Relaxed structures: HfZr3O8

One point defect at a time was put into HfZr3O8: Zr vacancy (site 3 of 3); Hf-on-Zr antisite (site 3 of 3). The perfect cell has 36 atoms. Its lattice was held, and the atoms relaxed.

HfZr3O8 (P1), relaxed in PBE (Quantum ESPRESSO):
36
Lattice="-5.1863 5.2375 0.0089 -0.8933 -5.2297 5.2902 4.2832 5.2356 5.2932" pbc="T T T"
Zr -3.952 5.468 1.12
Hf -1.698 2.843 1.548
O 0.019 1.715 1.846
O -3.272 3.968 2.524
O -2.801 1.289 2.774
O -2.804 6.523 2.778
O -0.924 -1.712 3.436
O -0.928 3.523 3.44
Zr -4.39 2.399 3.764
Zr 0.793 2.396 3.759
Zr -2.138 -0.225 4.188
Zr -2.141 5.009 4.192
O -5.6 0.905 4.498
O -0.417 0.902 4.493
O -0.42 6.136 4.497
O -3.719 -1.343 5.175
O -3.723 3.891 5.179
O 1.46 3.888 5.174
O -3.249 1.357 5.43
O 1.934 1.353 5.425
O 1.93 6.588 5.429
O -1.372 -0.909 6.089
O -1.375 4.326 6.093
O 3.808 4.322 6.088
Zr 0.337 0.235 6.405
Zr 0.334 5.469 6.409
Hf -2.595 2.848 6.842
Hf 2.588 2.845 6.837
O -0.877 1.719 7.14
O -0.881 6.954 7.144
O 1.018 -1.265 7.809
O 1.014 3.969 7.813
O 1.486 1.291 8.063
O -1.824 3.527 8.734
Zr -0.104 2.4 9.053
Zr 2.149 -0.223 9.477

A neutral Zr vacancy (site 3 of 3) in HfZr3O8 (P1), 36-atom cell, spin-polarized, relaxed in PBE (Quantum ESPRESSO):
35
Lattice="-5.1863 5.2375 0.0089 -0.8933 -5.2297 5.2902 4.2832 5.2356 5.2932" pbc="T T T"
Hf -1.808 2.897 1.537
O 0.113 1.999 1.689
O -2.771 1.263 2.693
O -3.215 3.902 2.707
O -2.669 6.63 2.919
O -0.969 -1.778 3.522
O -0.861 3.557 3.482
Zr 0.786 2.364 3.746
Zr -4.308 2.486 3.797
Zr -2.239 -0.205 4.222
Zr -2.157 5.001 4.232
O -0.396 0.854 4.419
O -0.397 6.104 4.546
O -3.656 -1.453 5.146
O 1.462 3.883 5.221
O -3.112 1.459 5.275
O -3.769 3.934 5.265
O 1.956 6.541 5.412
O 1.922 1.355 5.468
O -1.395 -0.876 6.147
O 3.543 4.38 6.093
O -1.399 4.323 6.161
Zr 0.33 0.23 6.413
Zr 0.349 5.429 6.433
Hf -2.653 2.765 6.817
Hf 2.533 2.802 6.928
O -0.868 1.736 7.113
O -0.86 7.018 7.117
O 0.972 3.948 7.844
O 1.018 -1.229 7.851
O 1.458 1.288 8.072
O -1.898 3.409 8.81
Zr -0.102 2.384 9.099
O -1.187 5.957 9.213
Zr 2.146 -0.208 9.428

A neutral Hf-on-Zr antisite (site 3 of 3) in HfZr3O8 (P1), 36-atom cell, relaxed in PBE (Quantum ESPRESSO):
36
Lattice="-5.1863 5.2375 0.0089 -0.8933 -5.2297 5.2902 4.2832 5.2356 5.2932" pbc="T T T"
Hf -3.946 5.462 1.112
Hf -1.693 2.84 1.55
O 0.022 1.707 1.846
O -3.275 3.974 2.518
O -2.802 1.291 2.776
O -2.808 6.517 2.77
O -0.927 -1.713 3.438
O -0.928 3.52 3.439
Zr -4.392 2.4 3.764
Zr 0.794 2.392 3.755
Zr -2.138 -0.223 4.189
Zr -2.141 5.01 4.189
O -5.596 0.902 4.506
O -0.419 0.903 4.496
O -0.42 6.137 4.496
O -3.729 -1.331 5.181
O -3.721 3.891 5.177
O 1.464 3.89 5.174
O -3.254 1.353 5.435
O 1.934 1.354 5.422
O 1.929 6.593 5.428
O -1.372 -0.91 6.088
O -1.374 4.325 6.092
O 3.812 4.325 6.093
Zr 0.338 0.236 6.405
Zr 0.333 5.47 6.408
Hf -2.595 2.848 6.841
Hf 2.591 2.848 6.836
O -0.877 1.719 7.142
O -0.882 6.952 7.146
O 1.018 -1.266 7.808
O 1.014 3.97 7.814
O 1.486 1.29 8.064
O -1.826 3.526 8.734
Zr -0.104 2.403 9.054
Zr 2.149 -0.222 9.478
